Relaxed structures: AgTlGeF6

In AgTlGeF6, every F atom was replaced by H, Cl or Br. Each began in the structure of AgTlGeF6, and the atoms and the lattice relaxed within its symmetry.

AgTlGeF6 (P312), relaxed in AM05 (VASP):
{"group": "P312", "cell": {"a": 5.888, "c": 5.537}, "sites": [["Ag", "1f", "2/3", "1/3", 0.5], ["F", "6l", 0.2561, 0.0047, 0.6889], ["Ge", "1b", 0, 0, 0.5], ["Tl", "1c", "1/3", "2/3", 0]]}

AgTlGeF6 (P312), relaxed in r2SCAN+SOC (our DFT code):
{"group": "P312", "cell": {"a": 5.885, "c": 5.34}, "sites": [["Ag", "1f", "2/3", "1/3", 0.5], ["F", "6l", 0.2543, 0.0048, 0.6939], ["Ge", "1b", 0, 0, 0.5], ["Tl", "1c", "1/3", "2/3", 0]]}

AgTlGeF6 (P312), relaxed in BLYP (SIESTA):
{"group": "P312", "cell": {"a": 6.052, "c": 5.555}, "sites": [["Ag", "1f", "2/3", "1/3", 0.5], ["F", "6l", 0.2562, 0.0053, 0.6935], ["Ge", "1b", 0, 0, 0.5], ["Tl", "1c", "1/3", "2/3", 0]]}

AgTlGeH6 (P312), unstable to distortion according to a learned potential, relaxed in PBEsol (our DFT code):
{"group": "P312", "cell": {"a": 4.992, "c": 5.008}, "sites": [["Ag", "1f", "2/3", "1/3", 0.5], ["Ge", "1b", 0, 0, 0.5], ["H", "6l", 0.2933, 0.0049, 0.699], ["Tl", "1c", "1/3", "2/3", 0]]}

AgTlGeH6 (P312), unstable to distortion according to a learned potential, relaxed in AM05 (VASP):
{"group": "P312", "cell": {"a": 4.991, "c": 5.202}, "sites": [["Ag", "1f", "2/3", "1/3", 0.5], ["Ge", "1b", 0, 0, 0.5], ["H", "6l", 0.2913, 0.0041, 0.6909], ["Tl", "1c", "1/3", "2/3", 0]]}

AgTlGeH6 (P312), unstable to distortion according to a learned potential, relaxed in r2SCAN+SOC (our DFT code):
{"group": "P312", "cell": {"a": 5.068, "c": 5.087}, "sites": [["Ag", "1f", "2/3", "1/3", 0.5], ["Ge", "1b", 0, 0, 0.5], ["H", "6l", 0.2799, 0.0032, 0.6934], ["Tl", "1c", "1/3", "2/3", 0]]}

AgTlGeH6 (P312), unstable to distortion according to a learned potential, relaxed in HSE06 (our DFT code):
{"group": "P312", "cell": {"a": 5.067, "c": 5.468}, "sites": [["Ag", "1f", "2/3", "1/3", 0.5], ["Ge", "1b", 0, 0, 0.5], ["H", "6l", 0.2756, 0.0016, 0.6822], ["Tl", "1c", "1/3", "2/3", 0]]}

AgTlGeH6 (P312), unstable to distortion according to a learned potential, relaxed in BLYP (SIESTA):
{"group": "P312", "cell": {"a": 5.241, "c": 5.491}, "sites": [["Ag", "1f", "2/3", "1/3", 0.5], ["Ge", "1b", 0, 0, 0.5], ["H", "6l", 0.28, 0.0051, 0.6796], ["Tl", "1c", "1/3", "2/3", 0]]}

AgTlGeCl6 (P312), relaxed in PBEsol (our DFT code):
{"group": "P312", "cell": {"a": 6.618, "c": 6.638}, "sites": [["Ag", "1f", "2/3", "1/3", 0.5], ["Cl", "6l", 0.291, 0.0119, 0.703], ["Ge", "1b", 0, 0, 0.5], ["Tl", "1c", "1/3", "2/3", 0]]}

AgTlGeCl6 (P312), relaxed in AM05 (VASP):
{"group": "P312", "cell": {"a": 6.681, "c": 6.785}, "sites": [["Ag", "1f", "2/3", "1/3", 0.5], ["Cl", "6l", 0.289, 0.0125, 0.6982], ["Ge", "1b", 0, 0, 0.5], ["Tl", "1c", "1/3", "2/3", 0]]}

AgTlGeCl6 (P312), relaxed in r2SCAN+SOC (our DFT code):
{"group": "P312", "cell": {"a": 6.702, "c": 6.689}, "sites": [["Ag", "1f", "2/3", "1/3", 0.5], ["Cl", "6l", 0.2865, 0.0099, 0.7017], ["Ge", "1b", 0, 0, 0.5], ["Tl", "1c", "1/3", "2/3", 0]]}

AgTlGeCl6 (P312), relaxed in HSE06 (our DFT code):
{"group": "P312", "cell": {"a": 6.777, "c": 6.83}, "sites": [["Ag", "1f", "2/3", "1/3", 0.5], ["Cl", "6l", 0.2821, 0.0096, 0.6963], ["Ge", "1b", 0, 0, 0.5], ["Tl", "1c", "1/3", "2/3", 0]]}

AgTlGeCl6 (P312), relaxed in BLYP (SIESTA):
{"group": "P312", "cell": {"a": 7.017, "c": 6.802}, "sites": [["Ag", "1f", "2/3", "1/3", 0.5], ["Cl", "6l", 0.2885, 0.0161, 0.7069], ["Ge", "1b", 0, 0, 0.5], ["Tl", "1c", "1/3", "2/3", 0]]}

AgTlGeBr6 (P312), relaxed in PBEsol (our DFT code):
{"group": "P312", "cell": {"a": 6.938, "c": 6.835}, "sites": [["Ag", "1f", "2/3", "1/3", 0.5], ["Br", "6l", 0.3011, 0.015, 0.7134], ["Ge", "1b", 0, 0, 0.5], ["Tl", "1c", "1/3", "2/3", 0]]}

AgTlGeBr6 (P312), relaxed in AM05 (VASP):
{"group": "P312", "cell": {"a": 7.003, "c": 7.03}, "sites": [["Ag", "1f", "2/3", "1/3", 0.5], ["Br", "6l", 0.299, 0.015, 0.7067], ["Ge", "1b", 0, 0, 0.5], ["Tl", "1c", "1/3", "2/3", 0]]}

AgTlGeBr6 (P312), relaxed in r2SCAN+SOC (our DFT code):
{"group": "P312", "cell": {"a": 7.038, "c": 6.944}, "sites": [["Ag", "1f", "2/3", "1/3", 0.5], ["Br", "6l", 0.2966, 0.013, 0.7108], ["Ge", "1b", 0, 0, 0.5], ["Tl", "1c", "1/3", "2/3", 0]]}

AgTlGeBr6 (P312), relaxed in HSE06 (our DFT code):
{"group": "P312", "cell": {"a": 7.099, "c": 7.107}, "sites": [["Ag", "1f", "2/3", "1/3", 0.5], ["Br", "6l", 0.2918, 0.0124, 0.704], ["Ge", "1b", 0, 0, 0.5], ["Tl", "1c", "1/3", "2/3", 0]]}

AgTlGeBr6 (P312), relaxed in BLYP (SIESTA):
{"group": "P312", "cell": {"a": 7.376, "c": 7.13}, "sites": [["Ag", "1f", "2/3", "1/3", 0.5], ["Br", "6l", 0.3002, 0.0205, 0.7147], ["Ge", "1b", 0, 0, 0.5], ["Tl", "1c", "1/3", "2/3", 0]]}
